Monoclinic BaPb2V6O18 from first principles

This crystal was modelled from BaV2O6 (C222) by replacing 66.7% of the Ba by Pb in an ordered pattern.

Our DFT code relaxed the cell in HSE06, with our DFT code's soft PAW datasets, plane waves to 420 eV, Gaussian smearing of 0.02 eV, and energies, forces and stresses corrected to twice the k-points along each axis by r2SCAN's change. A copy was also relaxed with r2SCAN (our DFT code) and the machine-learned potential MACE-MPA-0.

Computing times, on virtual CPUs of a shared AMD EPYC server
Method | k-points | One run
HSE06 (our DFT code) | 2×2×2 | 81 s on 2 CPUs
r2SCAN (our DFT code) | 3×3×3 | 1.7 min on 1 CPU
MS2 (VASP) | 3×3×3 | not given
MACE-MPA-0 | n/a | under 1 s on 1 CPU
One run is the wall time to compute the 27-atom cell from scratch, at fixed geometry with those k-points, plus any analysis of its bands, orbitals and charges, which differs between methods. Semilocal runs correct the energies, forces and stresses of HSE06 (our DFT code) for a coarse k-mesh, and a single run's time leaves them out.

Spin-orbit coupling is left out of the properties listed below, though the crystal holds Pb. The HSE06 k-mesh is coarse, which can put its gap about 0.05 eV off.

Method | Band gap (eV) | Formation energy (eV/atom) | Volume per atom (Å³) | Harmonic-mean hole mass (m_e)
HSE06 | 4.07 | −2.359 | 15.39 | n/a
r2SCAN | 2.84 | −2.481 | 15.11 | 3.67
MACE-MPA-0 | n/a | n/a | 16.20 | n/a

In HSE06 the gap is indirect.

At 0 K, HSE06 finds no imaginary vibration at the zone centre, though MACE-MPA-0 finds it unstable against strain.

Monoclinic, C2 (No. 5), with a = 8.332 Å, b = 12.707 Å, c = 7.851 Å, β = 90.4°
O 4c (0.003, 0.4923, 0.773), 4c (0.097, 0.7600, 0.205), 4c (0.087, 0.2387, 0.818), 4c (0.165, 0.0002, 0.283), 4c (0.172, 0.0160, 0.715), 4c (0.338, 0.1528, 0.410), 4c (0.186, 0.3449, 0.402), 4c (0.274, 0.1368, 0.056), 4c (0.254, 0.3708, 0.052)
V 4c (0.248, 0.7520, 0.075), 4c (0.326, 0.0709, 0.249), 4c (0.186, 0.4298, 0.248)
Pb 2a (0, 0.0047, 0), 2b (0, 0.7994, 1/2)
Ba 2b (0, 0.1654, 1/2)

V has 4 O at 1.62 to 1.81 Å.